Relaxed structures: Ca5Se4Te

Films of Ca5Se4Te with (001) faces were cut to different thicknesses. Each has the bulk's composition, and bare surfaces. The in-plane lattice was held at the bulk's, and all atoms relaxed.

The (001) surface of Ca5Se4Te (I4/m), 6.0 Å film, relaxed in HSE06 (our DFT code):
20
Lattice="9.5331 0 0 0 9.5331 0 0 0 15.9861" pbc="T T F"
Te 0 0 6.104
Se 5.718 1.929 6.47
Se 1.929 3.815 6.47
Se 7.604 5.718 6.47
Se 3.815 7.604 6.47
Ca 2.945 0.992 6.612
Ca 8.541 2.945 6.612
Ca 0.992 6.589 6.612
Ca 6.589 8.541 6.612
Ca 4.767 4.767 6.7
Ca 0 0 9.286
Ca 5.758 1.822 9.374
Ca 1.822 3.775 9.374
Ca 7.711 5.758 9.374
Ca 3.775 7.711 9.374
Se 2.838 0.952 9.517
Se 8.581 2.838 9.517
Se 0.952 6.696 9.517
Se 6.696 8.581 9.517
Te 4.767 4.767 9.882

The (001) surface of Ca5Se4Te (I4/m), 6.0 Å film, relaxed in PBEsol (Quantum ESPRESSO):
20
Lattice="9.4117 0 0 0 9.4117 0 0 0 15.9861" pbc="T T F"
Te 0 0 6.125
Se 5.651 1.904 6.488
Se 1.904 3.76 6.488
Se 7.507 5.651 6.488
Se 3.76 7.507 6.488
Ca 2.909 0.977 6.624
Ca 8.435 2.909 6.624
Ca 0.977 6.503 6.624
Ca 6.503 8.435 6.624
Ca 4.706 4.706 6.716
Ca 0 0 9.27
Ca 5.683 1.797 9.362
Ca 1.797 3.729 9.362
Ca 7.615 5.683 9.362
Ca 3.729 7.615 9.362
Se 2.802 0.946 9.498
Se 8.466 2.802 9.498
Se 0.946 6.61 9.498
Se 6.61 8.466 9.498
Te 4.706 4.706 9.861

The (001) surface of Ca5Se4Te (I4/m), 6.0 Å film, relaxed in r2SCAN (our DFT code):
20
Lattice="9.5244 0 0 0 9.5244 0 0 0 15.9861" pbc="T T F"
Te 0 0 6.107
Se 5.713 1.928 6.477
Se 1.928 3.811 6.477
Se 7.597 5.713 6.477
Se 3.811 7.597 6.477
Ca 2.943 0.991 6.608
Ca 8.534 2.943 6.608
Ca 0.991 6.582 6.608
Ca 6.582 8.534 6.608
Ca 4.762 4.762 6.697
Ca 0 0 9.289
Ca 5.753 1.819 9.378
Ca 1.819 3.771 9.378
Ca 7.705 5.753 9.378
Ca 3.771 7.705 9.378
Se 2.834 0.951 9.509
Se 8.573 2.834 9.509
Se 0.951 6.69 9.509
Se 6.69 8.573 9.509
Te 4.762 4.762 9.879

The (001) surface of Ca5Se4Te (I4/m), 9.0 Å film, relaxed in HSE06 (our DFT code):
30
Lattice="9.5331 0 0 0 9.5331 0 0 0 18.9722" pbc="T T F"
Te 0 0 6.222
Se 5.727 1.911 6.47
Se 1.911 3.806 6.47
Ca 4.767 4.767 6.468
Se 7.622 5.727 6.47
Se 3.806 7.622 6.47
Ca 2.951 0.994 6.585
Ca 8.539 2.951 6.585
Ca 0.994 6.582 6.585
Ca 6.582 8.539 6.585
Ca 0 0 9.486
Se 2.848 0.959 9.486
Ca 5.755 1.832 9.486
Se 8.574 2.848 9.486
Ca 1.832 3.778 9.486
Te 4.767 4.767 9.486
Ca 7.701 5.755 9.486
Se 0.959 6.686 9.486
Ca 3.778 7.701 9.486
Se 6.686 8.574 9.486
Ca 2.951 0.994 12.387
Ca 8.539 2.951 12.387
Ca 0.994 6.582 12.387
Ca 6.582 8.539 12.387
Se 5.727 1.911 12.503
Se 1.911 3.806 12.503
Ca 4.767 4.767 12.504
Se 7.622 5.727 12.503
Se 3.806 7.622 12.503
Te 0 0 12.75

The (001) surface of Ca5Se4Te (I4/m), 9.0 Å film, relaxed in PBEsol (Quantum ESPRESSO):
30
Lattice="9.4117 0 0 0 9.4117 0 0 0 18.9722" pbc="T T F"
Te 0 0 6.269
Se 5.659 1.889 6.509
Se 1.889 3.752 6.509
Ca 4.706 4.706 6.499
Se 7.523 5.659 6.509
Se 3.752 7.523 6.509
Ca 2.915 0.979 6.619
Ca 8.433 2.915 6.619
Ca 0.979 6.496 6.619
Ca 6.496 8.433 6.619
Ca 0 0 9.486
Se 2.812 0.951 9.486
Ca 5.681 1.807 9.486
Se 8.46 2.812 9.486
Ca 1.807 3.731 9.486
Te 4.706 4.706 9.486
Ca 7.605 5.681 9.486
Se 0.951 6.6 9.486
Ca 3.731 7.605 9.486
Se 6.6 8.46 9.486
Ca 2.915 0.979 12.353
Ca 8.433 2.915 12.353
Ca 0.979 6.496 12.353
Ca 6.496 8.433 12.353
Se 5.659 1.889 12.463
Se 1.889 3.752 12.463
Ca 4.706 4.706 12.473
Se 7.523 5.659 12.463
Se 3.752 7.523 12.463
Te 0 0 12.703

The (001) surface of Ca5Se4Te (I4/m), 9.0 Å film, relaxed in r2SCAN (our DFT code):
30
Lattice="9.5244 0 0 0 9.5244 0 0 0 18.9722" pbc="T T F"
Te 0 0 6.222
Se 5.722 1.91 6.477
Se 1.91 3.803 6.477
Ca 4.762 4.762 6.468
Se 7.615 5.722 6.477
Se 3.803 7.615 6.477
Ca 2.948 0.993 6.586
Ca 8.532 2.948 6.586
Ca 0.993 6.576 6.586
Ca 6.576 8.532 6.586
Ca 0 0 9.486
Se 2.845 0.958 9.486
Ca 5.75 1.83 9.486
Se 8.567 2.845 9.486
Ca 1.83 3.775 9.486
Te 4.762 4.762 9.486
Ca 7.694 5.75 9.486
Se 0.958 6.68 9.486
Ca 3.775 7.694 9.486
Se 6.68 8.567 9.486
Ca 2.948 0.993 12.386
Ca 8.532 2.948 12.386
Ca 0.993 6.576 12.386
Ca 6.576 8.532 12.386
Se 5.722 1.91 12.495
Se 1.91 3.803 12.495
Ca 4.762 4.762 12.504
Se 7.615 5.722 12.495
Se 3.803 7.615 12.495
Te 0 0 12.75

The (001) surface of Ca5Se4Te (I4/m), 11.9 Å film, relaxed in HSE06 (our DFT code):
40
Lattice="9.5331 0 0 0 9.5331 0 0 0 21.9583" pbc="T T F"
Te 0 0 6.132
Se 5.73 1.914 6.458
Se 1.914 3.803 6.458
Ca 4.767 4.767 6.503
Se 7.619 5.73 6.458
Se 3.803 7.619 6.458
Ca 2.956 0.996 6.582
Ca 8.538 2.956 6.582
Ca 0.996 6.577 6.582
Ca 6.577 8.538 6.582
Ca 0 0 9.33
Se 2.858 0.964 9.489
Ca 5.759 1.826 9.452
Se 8.569 2.858 9.489
Ca 1.826 3.774 9.452
Te 4.767 4.767 9.542
Ca 7.707 5.759 9.452
Se 0.964 6.675 9.489
Ca 3.774 7.707 9.452
Se 6.675 8.569 9.489
Te 0 0 12.416
Ca 2.94 0.992 12.506
Se 5.73 1.909 12.469
Ca 8.541 2.94 12.506
Se 1.909 3.803 12.469
Se 7.624 5.73 12.469
Ca 0.992 6.593 12.506
Se 3.803 7.624 12.469
Ca 6.593 8.541 12.506
Ca 4.767 4.767 12.628
Ca 5.762 1.811 15.377
Ca 1.811 3.771 15.377
Ca 7.723 5.762 15.377
Ca 3.771 7.723 15.377
Ca 0 0 15.455
Se 2.852 0.963 15.501
Se 8.57 2.852 15.501
Se 0.963 6.681 15.501
Se 6.681 8.57 15.501
Te 4.767 4.767 15.826

The (001) surface of Ca5Se4Te (I4/m), 11.9 Å film, relaxed in PBEsol (Quantum ESPRESSO):
40
Lattice="9.4117 0 0 0 9.4117 0 0 0 21.9583" pbc="T T F"
Te 0 0 6.186
Se 5.662 1.891 6.517
Se 1.891 3.75 6.517
Se 7.521 5.662 6.517
Se 3.75 7.521 6.517
Ca 2.919 0.98 6.635
Ca 8.431 2.919 6.635
Ca 4.706 4.706 6.554
Ca 0.98 6.492 6.635
Ca 6.492 8.431 6.635
Ca 0 0 9.346
Se 2.82 0.955 9.51
Ca 5.684 1.801 9.474
Se 8.456 2.82 9.51
Ca 1.801 3.728 9.474
Ca 7.61 5.684 9.474
Se 0.955 6.592 9.51
Ca 3.728 7.61 9.474
Se 6.592 8.456 9.51
Te 4.706 4.706 9.562
Te 0 0 12.397
Se 5.661 1.886 12.448
Se 1.886 3.75 12.448
Se 7.526 5.661 12.448
Se 3.75 7.526 12.448
Ca 2.905 0.978 12.484
Ca 8.434 2.905 12.484
Ca 0.978 6.507 12.484
Ca 6.507 8.434 12.484
Ca 4.706 4.706 12.612
Ca 5.686 1.786 15.323
Ca 1.786 3.726 15.323
Ca 7.625 5.686 15.323
Ca 3.726 7.625 15.323
Ca 0 0 15.405
Se 2.815 0.956 15.441
Se 8.456 2.815 15.441
Se 0.956 6.597 15.441
Se 6.597 8.456 15.441
Te 4.706 4.706 15.773

The (001) surface of Ca5Se4Te (I4/m), 11.9 Å film, relaxed in r2SCAN (our DFT code):
40
Lattice="9.5244 0 0 0 9.5244 0 0 0 21.9583" pbc="T T F"
Te 0 0 6.137
Se 5.725 1.913 6.466
Se 1.913 3.8 6.466
Ca 4.762 4.762 6.501
Se 7.612 5.725 6.466
Se 3.8 7.612 6.466
Ca 2.954 0.994 6.582
Ca 8.53 2.954 6.582
Ca 0.994 6.571 6.582
Ca 6.571 8.53 6.582
Ca 0 0 9.335
Se 2.855 0.963 9.489
Ca 5.753 1.824 9.456
Se 8.562 2.855 9.489
Ca 1.824 3.771 9.456
Te 4.762 4.762 9.54
Ca 7.7 5.753 9.456
Se 0.963 6.669 9.489
Ca 3.771 7.7 9.456
Se 6.669 8.562 9.489
Te 0 0 12.418
Ca 2.938 0.991 12.502
Se 5.725 1.907 12.47
Ca 8.533 2.938 12.502
Se 1.907 3.799 12.47
Se 7.617 5.725 12.47
Ca 0.991 6.587 12.502
Se 3.799 7.617 12.47
Ca 6.587 8.533 12.502
Ca 4.762 4.762 12.623
Ca 5.756 1.809 15.376
Ca 1.809 3.768 15.376
Ca 7.716 5.756 15.376
Ca 3.768 7.716 15.376
Ca 0 0 15.457
Se 2.849 0.962 15.492
Se 8.562 2.849 15.492
Se 0.962 6.675 15.492
Se 6.675 8.562 15.492
Te 4.762 4.762 15.821
